Relaxed structures: Mg2Rh2Zn

Films of Mg2Rh2Zn were cut with (100) or (101) faces. Each has the bulk's composition, and bare surfaces. Indices refer to the conventional cell of the ordered crystal (P4/mbm). The in-plane lattice was held at the bulk's, and all atoms relaxed.

Mg2Rh2Zn (P4/mbm), relaxed in PBEsol:
{"group": "P4/mbm", "cell": {"a": 6.456, "c": 3.822}, "sites": [["Mg", "4g", 0.1626, 0.6626, 0], ["Rh", "4h", 0.1418, 0.3582, 0.5], ["Zn", "2b", 0, 0, 0.5]]}

Mg2Rh2Zn (P4/mbm), relaxed in r2SCAN+D3(BJ)-ATM:
{"group": "P4/mbm", "cell": {"a": 6.473, "c": 3.784}, "sites": [["Mg", "4g", 0.1621, 0.6621, 0], ["Rh", "4h", 0.1425, 0.3575, 0.5], ["Zn", "2b", 0, 0, 0.5]]}

The (100) surface of Mg2Rh2Zn (P4/mbm), 12.9 Å film, relaxed in r2SCAN:
20
Lattice="6.4876 0 0 0 3.8092 0 0 0 24.785" pbc="T T F"
Mg 4.23 0 6.527
Rh 2.291 1.905 6.675
Zn 6.483 1.905 7.573
Rh 4.172 1.905 8.42
Mg 2.163 0 8.555
Mg 5.438 0 9.72
Rh 0.956 1.905 9.868
Zn 3.277 1.905 10.775
Rh 5.594 1.905 11.692
Mg 1.079 0 11.828
Mg 4.323 0 12.957
Rh 2.35 1.905 13.094
Zn 0.033 1.905 14.01
Rh 4.199 1.905 14.917
Mg 2.194 0 15.065
Mg 5.406 0 16.23
Rh 0.929 1.905 16.365
Zn 3.239 1.905 17.212
Rh 5.535 1.905 18.11
Mg 0.986 0 18.258

The (100) surface of Mg2Rh2Zn (P4/mbm), 12.9 Å film, relaxed in PBEsol:
20
Lattice="6.4561 0 0 0 3.8223 0 0 0 24.785" pbc="T T F"
Mg 4.224 0 6.552
Rh 2.289 1.911 6.705
Zn 6.449 1.911 7.584
Rh 4.147 1.911 8.443
Mg 2.147 0 8.571
Mg 5.407 0 9.731
Rh 0.944 1.911 9.877
Zn 3.256 1.911 10.784
Rh 5.568 1.911 11.69
Mg 1.076 0 11.83
Mg 4.304 0 12.955
Rh 2.34 1.911 13.095
Zn 0.028 1.911 14.001
Rh 4.172 1.911 14.908
Mg 2.179 0 15.054
Mg 5.375 0 16.214
Rh 0.919 1.911 16.342
Zn 3.221 1.911 17.201
Rh 5.517 1.911 18.08
Mg 0.996 0 18.233

The (100) surface of Mg2Rh2Zn (P4/mbm), 12.9 Å film, relaxed in r2SCAN+D3(BJ)-ATM:
20
Lattice="6.4732 0 0 0 3.7839 0 0 0 24.785" pbc="T T F"
Mg 4.231 0 6.533
Rh 2.285 1.892 6.677
Zn 6.468 1.892 7.577
Rh 4.162 1.892 8.429
Mg 2.162 0 8.563
Mg 5.425 0 9.728
Rh 0.952 1.892 9.871
Zn 3.267 1.892 10.778
Rh 5.578 1.892 11.694
Mg 1.073 0 11.828
Mg 4.31 0 12.957
Rh 2.341 1.892 13.091
Zn 0.03 1.892 14.007
Rh 4.189 1.892 14.914
Mg 2.189 0 15.057
Mg 5.399 0 16.222
Rh 0.926 1.892 16.356
Zn 3.231 1.892 17.208
Rh 5.522 1.892 18.109
Mg 0.994 0 18.252

The (101) surface of Mg2Rh2Zn (P4/mbm), 13.2 Å film, relaxed in r2SCAN:
40
Lattice="6.4876 0 0 0 7.5232 0 0 0 25.5826" pbc="T T F"
Mg 5.505 1.655 6.678
Rh 2.133 5.981 6.655
Zn 6.32 6.506 7.167
Mg 1.129 3.776 7.61
Rh 4.03 7.321 7.594
Rh 1.076 0.985 8.12
Mg 4.245 4.69 8.118
Zn 3.321 1.915 8.631
Rh 5.672 2.636 9.062
Mg 2.148 6.413 9.268
Mg 5.439 7.476 9.779
Rh 2.312 3.777 9.889
Zn 6.486 4.61 10.34
Mg 1.095 1.689 10.835
Rh 4.17 5.377 10.795
Mg 4.322 2.712 11.396
Rh 0.925 6.589 11.53
Zn 3.26 7.372 11.982
Rh 5.577 0.664 12.426
Mg 2.197 4.514 12.505
Mg 5.441 5.507 13.078
Rh 2.333 1.834 13.156
Zn 0.016 2.649 13.6
Rh 4.169 3.432 14.053
Mg 1.078 7.309 14.187
Mg 4.339 0.809 14.748
Rh 0.926 4.644 14.788
Zn 3.243 5.411 15.243
Rh 5.556 6.244 15.694
Mg 2.195 2.545 15.803
Mg 5.392 3.608 16.314
Rh 2.428 7.386 16.521
Zn 0.077 0.583 16.951
Rh 4.32 1.513 17.463
Mg 1.002 5.331 17.464
Rh 0.786 2.7 17.989
Mg 4.373 6.245 17.973
Zn 3.076 3.515 18.415
Mg 2.261 0.843 18.904
Rh 5.377 4.041 18.928

The (101) surface of Mg2Rh2Zn (P4/mbm), 13.2 Å film, relaxed in PBEsol:
40
Lattice="6.4561 0 0 0 7.5028 0 0 0 25.5826" pbc="T T F"
Mg 5.479 1.664 6.658
Rh 2.093 6.038 6.667
Zn 6.247 6.506 7.179
Mg 1.13 3.796 7.589
Rh 3.974 7.349 7.605
Rh 1.112 0.986 8.082
Mg 4.225 4.705 8.118
Zn 3.323 1.956 8.645
Rh 5.683 2.632 9.045
Mg 2.125 6.412 9.284
Mg 5.416 7.473 9.781
Rh 2.293 3.793 9.887
Zn 6.449 4.609 10.34
Mg 1.105 1.685 10.824
Rh 4.144 5.373 10.79
Mg 4.313 2.712 11.381
Rh 0.917 6.577 11.544
Zn 3.249 7.353 11.987
Rh 5.557 0.664 12.431
Mg 2.183 4.499 12.506
Mg 5.411 5.494 13.076
Rh 2.329 1.827 13.152
Zn 0.021 2.641 13.595
Rh 4.145 3.417 14.038
Mg 1.085 7.282 14.202
Mg 4.333 0.806 14.759
Rh 0.915 4.621 14.793
Zn 3.221 5.385 15.243
Rh 5.521 6.201 15.696
Mg 2.188 2.521 15.802
Mg 5.353 3.582 16.299
Rh 2.455 7.362 16.537
Zn 0.095 0.535 16.938
Rh 4.34 1.505 17.5
Mg 0.997 5.289 17.465
Rh 0.746 2.645 17.978
Mg 4.358 6.198 17.993
Zn 3.019 3.488 18.404
Mg 2.251 0.827 18.925
Rh 5.321 3.956 18.916

The (101) surface of Mg2Rh2Zn (P4/mbm), 13.2 Å film, relaxed in r2SCAN+D3(BJ)-ATM:
40
Lattice="6.4732 0 0 0 7.4979 0 0 0 25.5826" pbc="T T F"
Mg 5.488 1.635 6.701
Rh 2.132 5.937 6.675
Zn 6.307 6.455 7.198
Mg 1.127 3.741 7.631
Rh 4.023 7.277 7.621
Rh 1.072 0.963 8.141
Mg 4.234 4.652 8.137
Zn 3.311 1.888 8.661
Rh 5.657 2.611 9.084
Mg 2.144 6.376 9.285
Mg 5.431 7.438 9.797
Rh 2.304 3.751 9.906
Zn 6.471 4.583 10.356
Mg 1.091 1.673 10.844
Rh 4.161 5.352 10.805
Mg 4.312 2.697 11.404
Rh 0.926 6.559 11.537
Zn 3.255 7.343 11.987
Rh 5.565 0.661 12.43
Mg 2.194 4.497 12.507
Mg 5.431 5.491 13.076
Rh 2.328 1.828 13.152
Zn 0.018 2.644 13.596
Rh 4.163 3.428 14.046
Mg 1.075 7.291 14.179
Mg 4.328 0.816 14.738
Rh 0.925 4.636 14.777
Zn 3.235 5.405 15.227
Rh 5.541 6.236 15.677
Mg 2.194 2.549 15.785
Mg 5.381 3.611 16.298
Rh 2.421 7.376 16.498
Zn 0.074 0.602 16.922
Rh 4.308 1.527 17.442
Mg 0.997 5.335 17.446
Rh 0.787 2.711 17.961
Mg 4.363 6.246 17.952
Zn 3.071 3.532 18.385
Mg 2.252 0.855 18.881
Rh 5.369 4.051 18.908
